Relaxed structures: MoSiC2

Hydrostatic pressure was applied to MoSiC2. The atoms and the lattice relaxed at each pressure.

MoSiC2 (P3m1), at 4 GPa, relaxed in PBEsol:
{"group": "P3m1", "cell": {"a": 3.077, "c": 10.941}, "sites": [["C", "1a", 0, 0, 0.2754], ["C", "1b", "1/3", "2/3", 0.7309], ["C", "1c", "2/3", "1/3", 0.0083], ["C", "1c", "2/3", "1/3", 0.5022], ["Mo", "1b", "1/3", "2/3", 0.9218], ["Mo", "1c", "2/3", "1/3", 0.1881], ["Si", "1a", 0, 0, 0.4479], ["Si", "1c", "2/3", "1/3", 0.6775]]}

MoSiC2 (P3m1), at 8 GPa, relaxed in PBEsol:
{"group": "P3m1", "cell": {"a": 3.058, "c": 10.899}, "sites": [["C", "1a", 0, 0, 0.2761], ["C", "1b", "1/3", "2/3", 0.7305], ["C", "1c", "2/3", "1/3", 0.0084], ["C", "1c", "2/3", "1/3", 0.5024], ["Mo", "1b", "1/3", "2/3", 0.9211], ["Mo", "1c", "2/3", "1/3", 0.1881], ["Si", "1a", 0, 0, 0.4482], ["Si", "1c", "2/3", "1/3", 0.6773]]}

MoSiC2 (P3m1), at 12 GPa, relaxed in PBEsol:
{"group": "P3m1", "cell": {"a": 3.041, "c": 10.861}, "sites": [["C", "1a", 0, 0, 0.2767], ["C", "1b", "1/3", "2/3", 0.7302], ["C", "1c", "2/3", "1/3", 0.0085], ["C", "1c", "2/3", "1/3", 0.5026], ["Mo", "1b", "1/3", "2/3", 0.9204], ["Mo", "1c", "2/3", "1/3", 0.1881], ["Si", "1a", 0, 0, 0.4485], ["Si", "1c", "2/3", "1/3", 0.6771]]}

MoSiC2 (P3m1), at 16 GPa, relaxed in PBEsol:
{"group": "P3m1", "cell": {"a": 3.024, "c": 10.826}, "sites": [["C", "1a", 0, 0, 0.2774], ["C", "1b", "1/3", "2/3", 0.7299], ["C", "1c", "2/3", "1/3", 0.0086], ["C", "1c", "2/3", "1/3", 0.5028], ["Mo", "1b", "1/3", "2/3", 0.9198], ["Mo", "1c", "2/3", "1/3", 0.1881], ["Si", "1a", 0, 0, 0.4487], ["Si", "1c", "2/3", "1/3", 0.6768]]}
